Relaxed structures: InLiO

In InLiO, every Li atom was replaced by Na or Ag. Each began in the structure of InLiO, and the atoms and the lattice relaxed within its symmetry.

InLiO (P4/mmm), relaxed in r2SCAN (GPAW):
{"group": "P4/mmm", "cell": {"a": 3.001, "c": 4.461}, "sites": [["In", "1d", 0.5, 0.5, 0.5], ["Li", "1a", 0, 0, 0], ["O", "1c", 0.5, 0.5, 0]]}

InLiO (P4/mmm), relaxed in rev-vdW-DF2 (CP2K):
{"group": "P4/mmm", "cell": {"a": 3.015, "c": 4.548}, "sites": [["In", "1d", 0.5, 0.5, 0.5], ["Li", "1a", 0, 0, 0], ["O", "1c", 0.5, 0.5, 0]]}

InNaO (P4/mmm), unstable to distortion according to a learned potential, relaxed in r2SCAN (GPAW):
{"group": "P4/mmm", "cell": {"a": 3.342, "c": 4.442}, "sites": [["In", "1d", 0.5, 0.5, 0.5], ["Na", "1a", 0, 0, 0], ["O", "1c", 0.5, 0.5, 0]]}

InNaO (P4/mmm), unstable to distortion according to a learned potential, relaxed in rev-vdW-DF2 (CP2K):
{"group": "P4/mmm", "cell": {"a": 3.379, "c": 4.536}, "sites": [["In", "1d", 0.5, 0.5, 0.5], ["Na", "1a", 0, 0, 0], ["O", "1c", 0.5, 0.5, 0]]}

InAgO (P4/mmm), unstable to distortion according to a learned potential, relaxed in r2SCAN (GPAW):
{"group": "P4/mmm", "cell": {"a": 3.45, "c": 4.396}, "sites": [["Ag", "1a", 0, 0, 0], ["In", "1d", 0.5, 0.5, 0.5], ["O", "1c", 0.5, 0.5, 0]]}

InAgO (P4/mmm), unstable to distortion according to a learned potential, relaxed in rev-vdW-DF2 (CP2K):
{"group": "P4/mmm", "cell": {"a": 3.451, "c": 4.495}, "sites": [["Ag", "1a", 0, 0, 0], ["In", "1d", 0.5, 0.5, 0.5], ["O", "1c", 0.5, 0.5, 0]]}
